Relaxed structures: Ru2B3

In Ru2B3, one Ru atom in 16 was replaced by Pd, Os or Au. All runs used one cell of 40 atoms, in which the atoms and the lattice relaxed.

Pd substituting for Ru in Ru2B3 (P63/mmc), 1 in 16, relaxed in r2SCAN:
{"group": "P3m1", "cell": {"a": 5.846, "c": 12.734}, "sites": [["B", "1a", 0, 0, 0.0306], ["B", "1a", 0, 0, 0.2491], ["B", "1a", 0, 0, 0.466], ["B", "1c", "2/3", "1/3", 0.5309], ["B", "1c", "2/3", "1/3", 0.7512], ["B", "1c", "2/3", "1/3", 0.9701], ["B", "3d", 0.0001, 0.5, 0.2499], ["B", "3d", 0.0002, 0.5001, 0.0314], ["B", "3d", 0.1666, 0.3332, 0.9691], ["B", "3d", 0.1703, 0.3406, 0.5297], ["B", "3d", 0.1709, 0.3419, 0.7524], ["B", "3d", 0.5009, 0.0018, 0.4686], ["Pd", "1a", 0, 0, 0.6387], ["Ru", "1a", 0, 0, 0.8588], ["Ru", "1c", "2/3", "1/3", 0.1402], ["Ru", "1c", "2/3", "1/3", 0.3599], ["Ru", "3d", 0.1665, 0.333, 0.3602], ["Ru", "3d", 0.1667, 0.3333, 0.1399], ["Ru", "3d", 0.5003, 0.0005, 0.64], ["Ru", "3d", 0.5003, 0.0006, 0.8603]]}

Pd substituting for Ru in Ru2B3 (P63/mmc), 1 in 16, relaxed in PBEsol:
{"group": "P3m1", "cell": {"a": 5.812, "c": 12.714}, "sites": [["B", "1a", 0, 0, 0.0308], ["B", "1a", 0, 0, 0.2492], ["B", "1a", 0, 0, 0.466], ["B", "1c", "2/3", "1/3", 0.5311], ["B", "1c", "2/3", "1/3", 0.7508], ["B", "1c", "2/3", "1/3", 0.9699], ["B", "3d", 0.0001, 0.5, 0.25], ["B", "3d", 0.0002, 0.5001, 0.0315], ["B", "3d", 0.1666, 0.3333, 0.969], ["B", "3d", 0.1699, 0.3398, 0.53], ["B", "3d", 0.1704, 0.3407, 0.7519], ["B", "3d", 0.5009, 0.0017, 0.4686], ["Pd", "1a", 0, 0, 0.6389], ["Ru", "1a", 0, 0, 0.859], ["Ru", "1c", "2/3", "1/3", 0.1403], ["Ru", "1c", "2/3", "1/3", 0.3598], ["Ru", "3d", 0.1665, 0.3329, 0.3601], ["Ru", "3d", 0.1667, 0.3334, 0.1401], ["Ru", "3d", 0.5003, 0.0007, 0.6401], ["Ru", "3d", 0.5003, 0.0007, 0.8602]]}

Os substituting for Ru in Ru2B3 (P63/mmc), 1 in 16, relaxed in r2SCAN:
{"group": "P3m1", "cell": {"a": 5.821, "c": 12.769}, "sites": [["B", "1a", 0, 0, 0.0311], ["B", "1a", 0, 0, 0.2502], ["B", "1a", 0, 0, 0.4683], ["B", "1c", "2/3", "1/3", 0.5303], ["B", "1c", "2/3", "1/3", 0.7508], ["B", "1c", "2/3", "1/3", 0.9692], ["B", "3d", 0.0001, 0.5001, 0.469], ["B", "3d", 0.1666, 0.3332, 0.7502], ["B", "3d", 0.1666, 0.3333, 0.9695], ["B", "3d", 0.1668, 0.3336, 0.5305], ["B", "3d", 0.5, 0, 0.0309], ["B", "3d", 0.5001, 0.0002, 0.2499], ["Os", "1a", 0, 0, 0.64], ["Ru", "1a", 0, 0, 0.8607], ["Ru", "1c", "2/3", "1/3", 0.1398], ["Ru", "1c", "2/3", "1/3", 0.3599], ["Ru", "3d", 0.0002, 0.5001, 0.8602], ["Ru", "3d", 0.1667, 0.3333, 0.1399], ["Ru", "3d", 0.1668, 0.3337, 0.3599], ["Ru", "3d", 0.5, 0, 0.6399]]}

Os substituting for Ru in Ru2B3 (P63/mmc), 1 in 16, relaxed in PBEsol:
{"group": "P3m1", "cell": {"a": 5.79, "c": 12.746}, "sites": [["B", "1a", 0, 0, 0.0312], ["B", "1a", 0, 0, 0.2502], ["B", "1a", 0, 0, 0.4682], ["B", "1c", "2/3", "1/3", 0.5305], ["B", "1c", "2/3", "1/3", 0.7507], ["B", "1c", "2/3", "1/3", 0.9691], ["B", "3d", 0.0001, 0.5, 0.4689], ["B", "3d", 0.1666, 0.3333, 0.9694], ["B", "3d", 0.1668, 0.3336, 0.7503], ["B", "3d", 0.1669, 0.3338, 0.5305], ["B", "3d", 0.5, 0, 0.031], ["B", "3d", 0.5001, 0.0002, 0.2499], ["Os", "1a", 0, 0, 0.6401], ["Ru", "1a", 0, 0, 0.8606], ["Ru", "1c", "2/3", "1/3", 0.14], ["Ru", "1c", "2/3", "1/3", 0.3599], ["Ru", "3d", 0, 0.5, 0.64], ["Ru", "3d", 0.0002, 0.5001, 0.8602], ["Ru", "3d", 0.1667, 0.3333, 0.14], ["Ru", "3d", 0.1668, 0.3336, 0.3598]]}

Os substituting for Ru in Ru2B3 (P63/mmc), 1 in 16, relaxed in HSE06:
{"group": "P3m1", "cell": {"a": 5.782, "c": 12.712}, "sites": [["B", "1a", 0, 0, 0.0319], ["B", "1a", 0, 0, 0.2502], ["B", "1a", 0, 0, 0.4675], ["B", "1c", "2/3", "1/3", 0.531], ["B", "1c", "2/3", "1/3", 0.751], ["B", "1c", "2/3", "1/3", 0.9684], ["B", "3d", 0.0001, 0.5, 0.4681], ["B", "3d", 0.1666, 0.3332, 0.9687], ["B", "3d", 0.1669, 0.3338, 0.7503], ["B", "3d", 0.167, 0.334, 0.5312], ["B", "3d", 0.5, 0, 0.0318], ["B", "3d", 0.5001, 0.0002, 0.2498], ["Os", "1a", 0, 0, 0.6399], ["Ru", "1a", 0, 0, 0.8608], ["Ru", "1c", "2/3", "1/3", 0.1397], ["Ru", "1c", "2/3", "1/3", 0.36], ["Ru", "3d", 0.0003, 0.5001, 0.8604], ["Ru", "3d", 0.1666, 0.3333, 0.1398], ["Ru", "3d", 0.1668, 0.3337, 0.3599], ["Ru", "3d", 0.5, 0, 0.6398]]}

Au substituting for Ru in Ru2B3 (P63/mmc), 1 in 16, relaxed in r2SCAN:
{"group": "P3m1", "cell": {"a": 5.868, "c": 12.744}, "sites": [["Au", "1a", 0, 0, 0.6402], ["B", "1a", 0, 0, 0.0313], ["B", "1a", 0, 0, 0.2489], ["B", "1a", 0, 0, 0.4624], ["B", "1c", "2/3", "1/3", 0.531], ["B", "1c", "2/3", "1/3", 0.7506], ["B", "1c", "2/3", "1/3", 0.9706], ["B", "3d", 0.0001, 0.5, 0.032], ["B", "3d", 0.1666, 0.3331, 0.9694], ["B", "3d", 0.1733, 0.3467, 0.5279], ["B", "3d", 0.1738, 0.3476, 0.7545], ["B", "3d", 0.5, 0, 0.2497], ["B", "3d", 0.5016, 0.0032, 0.4682], ["Ru", "1a", 0, 0, 0.8598], ["Ru", "1c", "2/3", "1/3", 0.1403], ["Ru", "1c", "2/3", "1/3", 0.3595], ["Ru", "3d", 0.1666, 0.3331, 0.3596], ["Ru", "3d", 0.1667, 0.3334, 0.1399], ["Ru", "3d", 0.5004, 0.0009, 0.6398], ["Ru", "3d", 0.5006, 0.0012, 0.8607]]}

Au substituting for Ru in Ru2B3 (P63/mmc), 1 in 16, relaxed in PBEsol:
{"group": "P3m1", "cell": {"a": 5.832, "c": 12.726}, "sites": [["Au", "1a", 0, 0, 0.6401], ["B", "1a", 0, 0, 0.0315], ["B", "1a", 0, 0, 0.249], ["B", "1a", 0, 0, 0.4625], ["B", "1c", "2/3", "1/3", 0.5311], ["B", "1c", "2/3", "1/3", 0.7504], ["B", "1c", "2/3", "1/3", 0.9705], ["B", "3d", 0, 0.5, 0.2498], ["B", "3d", 0.0001, 0.5, 0.032], ["B", "3d", 0.1666, 0.3333, 0.9694], ["B", "3d", 0.1729, 0.3458, 0.5281], ["B", "3d", 0.1733, 0.3466, 0.7541], ["B", "3d", 0.5016, 0.0032, 0.4682], ["Ru", "1a", 0, 0, 0.86], ["Ru", "1c", "2/3", "1/3", 0.1404], ["Ru", "1c", "2/3", "1/3", 0.3594], ["Ru", "3d", 0.1666, 0.3332, 0.3595], ["Ru", "3d", 0.1667, 0.3334, 0.1401], ["Ru", "3d", 0.5005, 0.0009, 0.64], ["Ru", "3d", 0.5006, 0.0013, 0.8607]]}

Au substituting for Ru in Ru2B3 (P63/mmc), 1 in 16, relaxed in HSE06:
{"group": "P3m1", "cell": {"a": 5.836, "c": 12.669}, "sites": [["Au", "1a", 0, 0, 0.6398], ["B", "1a", 0, 0, 0.0318], ["B", "1a", 0, 0, 0.2492], ["B", "1a", 0, 0, 0.4617], ["B", "1c", "2/3", "1/3", 0.5313], ["B", "1c", "2/3", "1/3", 0.7531], ["B", "1c", "2/3", "1/3", 0.9701], ["B", "3d", 0, 0.5, 0.0332], ["B", "3d", 0.1663, 0.3326, 0.9683], ["B", "3d", 0.1748, 0.3495, 0.5284], ["B", "3d", 0.1755, 0.3509, 0.7556], ["B", "3d", 0.5, 0, 0.2494], ["B", "3d", 0.5019, 0.0037, 0.4663], ["Ru", "1a", 0, 0, 0.8587], ["Ru", "1c", "2/3", "1/3", 0.1402], ["Ru", "1c", "2/3", "1/3", 0.3596], ["Ru", "3d", 0.1666, 0.3331, 0.1397], ["Ru", "3d", 0.1668, 0.3337, 0.3598], ["Ru", "3d", 0.5002, 0.0004, 0.6398], ["Ru", "3d", 0.5005, 0.001, 0.8609]]}
